Computed properties of B3V3N8 (P-6)

The starting structure is that of Si3N4 (P6_3/m), with Si replaced by equal parts of B and V in one ordered arrangement.

Method
PBEsol: plane-wave DFT (VASP), gave the structure
PET-OMAD-S: machine-learned potential, relaxed for itself

Computing times, on virtual CPUs of a shared server
Method | k-points | Work | Runs | Total CPU time
PBEsol (VASP) | 5×5×11 | 5 cells of 14 atoms, relaxed | 40 | 65 min
r2SCAN (VASP) | 5×5×11 | 2 cells of 14 atoms, fixed geometry | 7 | 20 min
PET-OMAD-S | n/a | 5 cells of 14 atoms, relaxed, some with phonons and elastic constants | 182 | 1.4 min
This crystal was computed as one of a series. A total includes any relaxation, mostly from another method's geometry, and further runs for band edges, spin states, other properties or references, whose cells and meshes can differ.

The density of states is a broadened average over interpolated bands, and can be 20% or more from the value at the Fermi level itself. The orbitals' densities at the program's own Fermi level add up to more than the PBEsol density of states. Two such values in three are over 10% too low, and some by half.

Structure
data_B3V3N8
_symmetry_space_group_name_H-M 'P-6'
_symmetry_Int_Tables_number 174
_cell_length_a 7.429
_cell_length_b 7.429
_cell_length_c 2.803
_cell_angle_alpha 90
_cell_angle_beta 90
_cell_angle_gamma 120
loop_
_atom_site_label
_atom_site_fract_x
_atom_site_fract_y
_atom_site_fract_z
B1 0.1877 0.4355 0.5
N1 0.3333 0.6667 0.5
N2 0.6667 0.3333 0
N3 0.2951 0.2964 0.5
N4 0.0563 0.362 0
V1 0.3822 0.2104 0

Properties
Property | PBEsol | PET-OMAD-S
Formation energy (eV/atom) | −0.693 | −0.716
Volume per atom (Å³) | 9.57 | 9.53
Bulk modulus (GPa) | n/a | 211
Density of states within 0.4 eV of E_F (states/eV per atom) | 0.18 | n/a

It has no band gap in PBEsol, and the states at the Fermi level are mainly V d and N p.

Stability
At 0 K, PET-OMAD-S finds no imaginary vibration in a supercell of 56 atoms.